Relaxed structures: Ga5P4As

In Ga5P4As, a fraction x of the P atoms was replaced by Sb. Every composition used one cell of 10 atoms with 4 of these sites, and the atoms and the lattice relaxed.

Ga5SbP3As (P1), relaxed in optB88-vdW (CP2K):
10
Lattice="4.5077 4.5134 2.8593 -4.5073 -4.5139 2.8593 4.5187 -4.5248 -2.8587" pbc="T T T"
Ga 2.732 -3.463 -1.518
Sb 1.798 -5.421 -0.002
P 3.574 -1.793 0.001
Ga 5.393 -2.795 1.249
Ga 1.848 -0.925 1.466
Ga -0.109 -4.459 1.566
As -4.464 -4.515 2.85
P 0.901 -2.677 2.866
P 2.723 0.839 2.87
Ga -0.821 -1.924 4.38

Ga5Sb2P2As (P1), relaxed in optB88-vdW (CP2K):
10
Lattice="4.6527 4.6345 2.9269 -4.6554 -4.6376 2.9361 4.6278 -4.607 -2.9312" pbc="T T T"
Ga 2.911 -3.615 -1.413
Sb 1.823 -5.579 0.025
P 3.715 -1.823 -0.009
Ga 5.543 -2.815 1.29
Ga 1.965 -0.839 1.375
Ga -0.241 -4.684 1.457
As -4.593 -4.583 2.932
Sb 0.911 -2.751 2.927
P 2.74 0.886 2.913
Ga -0.944 -1.898 4.634

Ga5Sb4As (I-4), relaxed in PBE (VASP):
{"group": "I-4", "cell": {"a": 9.674, "c": 6.124}, "sites": [["As", "2a", 0, 0, 0], ["Ga", "2c", 0, 0.5, 0.25], ["Ga", "8g", 0.0952, 0.8087, 0.7654], ["Sb", "8g", 0.1004, 0.2964, 0.4999]]}
